Cubic TiIrZn2 from first principles

TiIrZn2 was derived from TiPdZn2 (F-43m) by replacing Pd by Ir.

We optimised the atoms and lattice with plane-wave r2SCAN in our DFT code, keeping the symmetry. For comparison we relaxed it with PBEsol (our DFT code).

Computing times, on virtual CPUs of a shared AMD EPYC server
Method | k-points | One run
r2SCAN (our DFT code) | 10×10×10 | 26 s on 1 CPU
PBEsol (our DFT code) | 10×10×10 | 14 s on 1 CPU
LAK (VASP) | 10×10×10 | not given
SCAN+rVV10 (VASP) | 10×10×10 | not given
HSE06 (our DFT code) | 8×8×8 | 76 s on 2 CPUs
HSE12 (our DFT code) | 8×8×8 | 79 s on 2 CPUs
RPA@r2SCAN (VASP) | n/a | not given
PBEsol+DMFT (w2dynamics) | 18×18×18 | not given
One run is the wall time to compute the 4-atom cell from scratch, at fixed geometry with those k-points, plus any analysis of its bands, orbitals and charges, which differs between methods. The RPA's time for a cell covers about twenty starts of its program, on the primitive cell and several k-meshes, which count as one run. DMFT's k-points and times are for primitive cells, which can have fewer atoms, and one run covers its bands and all the iterations of its loop.

A machine-learned potential finds that this structure, once disturbed, distorts and gains at least 28 meV per atom. The plasma energy is the unscreened one, from the bands' slopes on the Fermi surface, which was sampled on a fine grid of its own, and not on the k-mesh. It is not the plasmon's energy, which is shifted by transitions between bands. Among metals that have been measured, Drude fits to optical data mostly come within 10% of such values for simple and noble metals. They are up to about 40% lower for transition metals and their compounds, and lower still for strongly correlated ones. Spin-orbit coupling can matter with Ir: in tests on metals with 5d elements, it lowered the plasma energy by 5% typically and 17% at most. The product ρλ of resistivity and mean free path follows from the Fermi surface alone, which was sampled on a fine grid of its own, and not on the k-mesh. It assumes one mean free path λ for all electrons, and gives neither ρ nor λ by itself. The smaller it is, the less resistivity a thin film's or wire's surfaces add. As a guide to real films it is rough: among metals that have been measured, fits to resistivity against thickness match it for some, and are larger for most, at times tenfold. Spin-orbit coupling can matter with Ir: in tests on W and Pt, it raised ρλ by 10 to 25%.

The crystal is cubic, F-43m (No. 216), with a = 6.111 Å. Its sites are Ti 4a (0, 0, 0); Zn 4b (0, 0, 1/2), 4d (1/4, 1/4, 3/4); Ir 4c (1/4, 1/4, 1/4).

Property | Method and value
Formation energy (eV/atom) | r2SCAN gives −0.470, PBEsol gives −0.406
Volume per atom (Å³) | r2SCAN gives 14.26, PBEsol gives 14.06
Drude plasma energy (mean over directions), in eV | r2SCAN gives 4.27, PBEsol gives 4.14
Resistivity times mean free path, ρλ (mean over directions), in 10⁻¹⁶ Ω m² | r2SCAN gives 10.3, PBEsol gives 10.2

It has no band gap in r2SCAN, and the states at the Fermi level are mainly Ti d. It has none in HSE06 or HSE12 either. Dynamical mean-field theory (PBEsol+DMFT in w2dynamics; U = 3.7 eV and J = 0.57 eV on Ti d) describes the paramagnet at 600 K. Such results depend on U and J. The paramagnet is a Fermi liquid. It has a mass enhancement of 1.1 and no large unscreened d moment.

At 0 K, PBEsol finds no imaginary vibration at the zone centre, though the machine-learned potential PET-MAD-S 1.6 finds almost no stiffness against one strain. The RPA's numerical error is about 5 meV per atom in a crystal with a clear gap and 15 in one without, or at times three times that, so it doesn't resolve smaller differences. In RPA@r2SCAN (VASP), at the r2SCAN geometry, this crystal's formation energy from the elements is −0.414 eV/atom.